Relaxed structures: LaYGeO5

In LaYGeO5, one O atom in 20 (site 4 of 10) was replaced by N, F or As. All runs used one cell of 32 atoms, in which the atoms and the lattice relaxed.

N substituting for O (site 4 of 10) in LaYGeO5 (Pc), 1 in 20, spin-polarized, relaxed in PBE:
32
Lattice="2.0752 -0.0408 -6.6943 -0.0681 -7.2505 -0.0652 -9.5822 -0.0922 -0.3449" pbc="T T T"
O -6.733 -6.989 -6.909
O -3.892 -0.742 -6.813
O 0.881 -4.135 -6.7
Ge 0.075 -2.583 -6.634
Y 0.536 -6.624 -6.549
O -3.848 -4.724 -6.479
O -5.835 -2.476 -5.961
Y -2.954 -6.436 -5.371
O 0.418 -1.511 -5.255
La -3.505 -2.777 -5.151
O -6.682 -4.97 -5.094
O -0.686 -6.121 -4.679
La -7.191 -2.841 -4.005
O -2.524 -0.965 -3.887
Ge -6.575 -6.173 -3.809
N -7.657 -0.316 -3.813
O -2.686 -4.607 -3.698
O -4.841 -6.583 -3.483
Ge -0.95 -4.923 -3.339
O -0.006 -3.466 -3.199
O -4.904 -2.636 -3.103
Y -0.39 -0.864 -3.089
O -6.82 -4.951 -2.466
O -0.772 -6.074 -2
Y -3.903 -0.96 -2.017
O -8.117 -1.973 -1.896
La -4.502 -4.613 -1.777
O -1.667 -1.314 -1.229
La -8.294 -4.531 -0.667
O -3.656 -6.502 -0.578
Ge -7.694 -1.07 -0.427
O -3.754 -2.727 -0.29

N substituting for O (site 4 of 10) in LaYGeO5 (Pc), 1 in 20, spin-polarized, relaxed in r2SCAN:
32
Lattice="2.0852 -0.0379 -6.631 -0.0564 -7.2281 -0.0578 -9.4736 -0.0775 -0.2936" pbc="T T T"
O -6.578 -6.989 -6.79
O -3.792 -0.745 -6.775
O 0.86 -4.093 -6.639
Ge 0.1 -2.545 -6.546
Y 0.603 -6.581 -6.414
O -3.782 -4.709 -6.389
O -5.722 -2.462 -5.887
Y -2.905 -6.416 -5.279
O 0.436 -1.518 -5.162
O -6.683 -4.973 -5.067
La -3.422 -2.765 -5.067
O -0.644 -6.096 -4.578
La -7.104 -2.822 -3.963
Ge -6.463 -6.124 -3.779
O -2.472 -0.948 -3.806
N -7.535 -0.287 -3.736
O -2.624 -4.598 -3.611
O -4.751 -6.536 -3.486
Ge -0.914 -4.917 -3.263
O 0.009 -3.47 -3.12
O -4.836 -2.617 -3.049
Y -0.352 -0.861 -3.005
O -6.7 -4.931 -2.449
Y -3.876 -0.933 -1.956
O -0.696 -6.022 -1.919
O -8.03 -1.972 -1.847
La -4.41 -4.581 -1.72
O -1.637 -1.289 -1.169
La -8.221 -4.505 -0.69
O -3.586 -6.47 -0.529
Ge -7.589 -1.08 -0.406
O -3.717 -2.681 -0.254

F substituting for O (site 4 of 10) in LaYGeO5 (Pc), 1 in 20, spin-polarized, relaxed in PBE:
32
Lattice="2.072 -0.0229 -6.6812 -0.1656 -7.1837 -0.0788 -9.7648 -0.214 -0.4084" pbc="T T T"
O -7.023 -6.947 -7.039
O -4.057 -0.755 -6.828
O 0.817 -4.2 -6.691
Y 0.407 -6.59 -6.576
Ge -0.012 -2.656 -6.615
O -4.006 -4.703 -6.524
O -6.051 -2.438 -5.957
Y -3.106 -6.393 -5.392
La -3.7 -2.774 -5.195
O 0.374 -1.612 -5.236
O -6.739 -4.905 -5.129
O -0.864 -6.078 -4.737
La -7.369 -2.89 -4.018
F -8.232 -0.329 -3.962
Ge -6.606 -6.197 -3.903
O -2.589 -1.055 -3.925
O -2.777 -4.484 -3.723
O -4.805 -6.478 -3.524
Ge -1.071 -4.921 -3.353
O -0.021 -3.541 -3.088
O -5.087 -2.601 -3.114
Y -0.535 -0.981 -3.119
O -6.975 -5.004 -2.528
O -1.057 -6.157 -2.081
Y -3.944 -1.006 -2.027
O -8.25 -2.097 -1.916
La -4.649 -4.607 -1.809
O -1.731 -1.418 -1.23
La -8.49 -4.532 -0.747
O -3.82 -6.515 -0.604
Ge -7.855 -1.109 -0.49
O -3.84 -2.779 -0.295

As substituting for O (site 4 of 10) in LaYGeO5 (Pc), 1 in 20, spin-polarized, relaxed in PBE:
32
Lattice="2.3134 0.1201 -6.648 -0.3986 -7.3385 0.0059 -10.0128 -0.5224 -0.1386" pbc="T T T"
O -7.277 -7.175 -6.688
O -4.08 -0.785 -6.664
O 0.746 -4.349 -6.61
Y 0.387 -6.573 -6.413
O -3.983 -4.866 -6.369
Ge 0.034 -2.761 -6.358
O -6.045 -2.551 -5.862
Y -3.244 -6.605 -5.259
La -3.72 -2.923 -5.063
O -6.635 -4.955 -5.02
O 0.45 -1.99 -4.822
O -1.01 -6.104 -4.647
La -7.262 -2.924 -3.86
O -2.583 -1.227 -3.787
Ge -6.742 -6.142 -3.713
O -2.988 -4.705 -3.531
O -5.086 -6.74 -3.354
As -8.688 -7.315 -3.336
Ge -1.31 -5.227 -3.1
O -5.078 -2.676 -2.984
Y -0.62 -1.466 -2.847
O -0.341 -3.835 -2.591
O -6.949 -4.836 -2.391
O -1.566 -6.606 -1.995
Y -3.953 -1.091 -1.94
O -8.562 -2.311 -1.803
La -4.708 -4.768 -1.606
O -1.797 -1.607 -0.905
La -8.748 -4.948 -0.704
O -4.154 -6.802 -0.434
Ge -8.11 -1.308 -0.36
O -4.033 -2.902 -0.117

As substituting for O (site 4 of 10) in LaYGeO5 (Pc), 1 in 20, spin-polarized, relaxed in r2SCAN:
32
Lattice="2.2663 0.1024 -6.6127 -0.3787 -7.2761 -0.0085 -9.9014 -0.4972 -0.171" pbc="T T T"
O -7.208 -7.135 -6.727
O -4.063 -0.79 -6.685
O 0.771 -4.298 -6.55
Y 0.375 -6.565 -6.375
O -3.95 -4.823 -6.37
Ge 0.039 -2.734 -6.347
O -6.019 -2.524 -5.855
Y -3.23 -6.553 -5.235
La -3.701 -2.894 -5.061
O -6.524 -4.945 -5.015
O 0.426 -1.91 -4.854
O -1.002 -6.077 -4.611
La -7.225 -2.927 -3.869
O -2.57 -1.202 -3.782
Ge -6.643 -6.092 -3.71
O -2.953 -4.651 -3.551
As -8.563 -7.253 -3.386
O -5.016 -6.694 -3.361
Ge -1.299 -5.162 -3.113
O -5.048 -2.658 -2.983
Y -0.61 -1.386 -2.86
O -0.328 -3.786 -2.645
O -6.861 -4.824 -2.406
O -1.577 -6.49 -1.988
Y -3.934 -1.092 -1.919
O -8.472 -2.3 -1.807
La -4.631 -4.732 -1.611
O -1.764 -1.592 -0.931
La -8.671 -4.884 -0.737
O -4.097 -6.76 -0.426
Ge -8.027 -1.302 -0.393
O -3.959 -2.876 -0.13
